Relaxed structures: MoSi7C8

The amount of In in MoSi7C8 was varied, by putting it in place of one Si atom (site 4 of 7) in cells of 48 and 16 atoms. In each cell the atoms and the lattice relaxed.

In substituting for Si (site 4 of 7) in MoSi7C8 (P3m1), 4.76% In, relaxed in r2SCAN (VASP):
48
Lattice="4.6637 -2.6926 0 0 -5.3853 -0.0001 0 -0.0004 -20.7748" pbc="T T T"
Si 0.003 -3.596 -20.667
Si 3.115 -3.591 -20.666
Si 1.554 -0.898 -20.666
C 0.003 -3.597 -18.789
C 3.116 -3.59 -18.788
C 1.553 -0.897 -18.788
Si 3.112 -5.387 -18.166
Si 1.557 -2.695 -18.166
Si 0.003 -0.002 -18.132
C 3.112 -5.388 -16.304
C 1.557 -2.695 -16.304
C 0.003 -0.002 -16.223
Si 1.593 -4.47 -15.631
Si 0.003 -1.838 -15.631
Si 3.076 -1.777 -15.631
C 1.751 -4.379 -13.776
C 0.003 -2.019 -13.776
C 2.919 -1.686 -13.776
Si 3.113 -5.388 -13.08
Si 1.557 -2.695 -13.08
In 0.003 -0.002 -13.057
C 3.113 -5.388 -11.123
C 1.557 -2.695 -11.123
C 0.003 -5.386 -10.889
Si 0.003 -3.587 -10.473
Si 3.108 -3.595 -10.479
Si 1.562 -0.902 -10.479
C 0.003 -3.575 -8.529
C 3.097 -3.602 -8.546
C 1.573 -0.909 -8.546
Si 1.558 -4.497 -7.96
Si 0.003 -1.785 -7.96
Si 3.111 -1.805 -7.96
C 1.621 -4.529 -6.039
C 3.049 -1.836 -6.039
C 0.003 -1.718 -6.038
Mo 3.17 -5.42 -5.129
Mo 0.003 -5.319 -5.127
Mo 1.499 -2.727 -5.129
C 0.003 -5.386 -3.031
C 3.113 -5.388 -3.034
C 1.557 -2.695 -3.034
Si 1.559 -4.49 -2.412
Si 0.003 -1.796 -2.412
Si 3.11 -1.797 -2.412
C 1.56 -4.489 -0.522
C 0.003 -1.798 -0.522
C 3.11 -1.797 -0.522

In substituting for Si (site 4 of 7) in MoSi7C8 (P3m1), 14.3% In, relaxed in r2SCAN (VASP):
16
Lattice="3.124 0 0 -1.562 2.7055 0 0 0 21.3793" pbc="T T T"
Si 0 1.804 0.038
C 0 1.804 1.923
Si 0 0 2.548
C 0 0 4.433
Si 1.562 0.902 5.069
C 1.562 0.902 6.909
In 0 0 8.076
C 0 0 10.295
Si 0 1.804 10.852
C 0 1.804 12.777
Si 1.562 0.902 13.366
C 1.562 0.902 15.28
Mo 0 0 16.184
C 0 0 18.286
Si 1.562 0.902 18.9
C 1.562 0.902 20.796

In substituting for Si (site 4 of 7) in MoSi7C8 (P3m1), 14.3% In, relaxed in PBEsol (GPAW):
16
Lattice="3.1219 0 0 -1.5609 2.7036 0 0 0 21.3743" pbc="T T T"
Si 0 1.802 0.031
C 0 1.802 1.922
Si 0 0 2.547
C 0 0 4.438
Si 1.561 0.901 5.075
C 1.561 0.901 6.923
In 0 0 8.087
C 0 0 10.285
Si 0 1.802 10.85
C 0 1.802 12.775
Si 1.561 0.901 13.368
C 1.561 0.901 15.286
Mo 0 0 16.182
C 0 0 18.261
Si 1.561 0.901 18.882
C 1.561 0.901 20.782

In substituting for Si (site 4 of 7) in MoSi7C8 (P3m1), 14.3% In, relaxed in LDA (VASP):
16
Lattice="3.1031 0 0 -1.5515 2.6873 0 0 0 21.2547" pbc="T T T"
Si 0 1.792 0.033
C 0 1.792 1.912
Si 0 0 2.534
C 0 0 4.414
Si 1.552 0.896 5.048
C 1.552 0.896 6.884
In 0 0 8.041
C 0 0 10.226
Si 0 1.792 10.787
C 0 1.792 12.7
Si 1.552 0.896 13.289
C 1.552 0.896 15.195
Mo 0 0 16.091
C 0 0 18.165
Si 1.552 0.896 18.779
C 1.552 0.896 20.668
